Relaxed structures: Sr8Ag

Films of Sr8Ag were cut with (100) or (101) faces. Each has the bulk's composition, and bare surfaces. The in-plane lattice was held at the bulk's, and all atoms relaxed.

Sr8Ag (I4/mmm), relaxed in PBEsol:
{"group": "I4/mmm", "cell": {"a": 13.686, "c": 4.39}, "sites": [["Ag", "2a", 0, 0, 0], ["Sr", "8h", 0.1466, 0.1466, 0.5], ["Sr", "8i", 0, 0.3354, 0]]}

The (100) surface of Sr8Ag (I4/mmm), 13.7 Å film, relaxed in r2SCAN:
18
Lattice="14.0705 0 0 0 4.4872 0 0 0 24.3486" pbc="T T F"
Sr 0 0 5.692
Sr 5.1 0 6.68
Sr 8.97 0 6.68
Sr 2.134 2.244 8.494
Sr 11.936 2.244 8.494
Ag 7.035 2.244 8.639
Sr 4.905 0 10.644
Sr 9.165 0 10.644
Sr 0 0 11.065
Sr 7.035 2.244 13.284
Sr 2.13 2.244 13.705
Sr 11.94 2.244 13.705
Ag 0 0 15.71
Sr 4.901 0 15.855
Sr 9.17 0 15.855
Sr 1.935 2.244 17.668
Sr 12.136 2.244 17.668
Sr 7.035 2.244 18.657

The (100) surface of Sr8Ag (I4/mmm), 13.7 Å film, relaxed in PBEsol:
18
Lattice="13.6856 0 0 0 4.39 0 0 0 24.3486" pbc="T T F"
Sr 0 0 5.947
Sr 4.943 0 6.837
Sr 8.743 0 6.837
Sr 2.095 2.195 8.652
Sr 11.59 2.195 8.652
Ag 6.843 2.195 8.801
Sr 4.769 0 10.716
Sr 8.916 0 10.716
Sr 0 0 11.104
Sr 6.843 2.195 13.244
Sr 2.074 2.195 13.633
Sr 11.612 2.195 13.633
Ag 0 0 15.548
Sr 4.747 0 15.696
Sr 8.938 0 15.696
Sr 1.9 2.195 17.511
Sr 11.786 2.195 17.511
Sr 6.843 2.195 18.401

The (101) surface of Sr8Ag (I4/mmm), 8.4 Å film, relaxed in r2SCAN:
18
Lattice="10.1992 0.0028 0 -0.4963 10.1871 0 0 0 20.1347" pbc="T T F"
Sr 2.87 0.248 6.458
Sr 9.596 7.311 6.458
Sr 8.696 1.434 6.657
Sr 2.323 4.315 7.363
Sr 5.507 7.658 7.363
Ag -0.116 9.825 8.257
Sr 1.951 7.856 9.549
Sr 5.658 1.242 9.66
Sr 8.739 4.477 9.66
Sr 1.547 1.611 10.475
Sr 8.169 8.566 10.475
Sr 4.758 5.184 10.586
Ag 6.825 3.215 11.878
Sr 1.202 5.382 12.771
Sr 4.386 8.726 12.771
Sr 8.708 1.422 13.477
Sr 4.335 2.605 13.676
Sr 7.313 5.732 13.676

The (101) surface of Sr8Ag (I4/mmm), 8.4 Å film, relaxed in PBEsol:
18
Lattice="9.923 0 0 -0.4855 9.9111 0 0 0 20.1347" pbc="T T F"
Sr 2.769 0.259 6.518
Sr 9.315 7.133 6.518
Sr 8.385 1.464 6.616
Sr 2.26 4.208 7.442
Sr 5.345 7.448 7.442
Ag -0.195 9.635 8.288
Sr 1.875 7.663 9.544
Sr 5.497 1.193 9.632
Sr 8.515 4.362 9.632
Sr 1.512 1.581 10.503
Sr 7.933 8.323 10.503
Sr 4.649 5.022 10.591
Ag 6.719 3.051 11.847
Sr 1.179 5.237 12.693
Sr 4.264 8.477 12.693
Sr 8.547 1.31 13.518
Sr 4.241 2.515 13.617
Sr 7.133 5.552 13.617
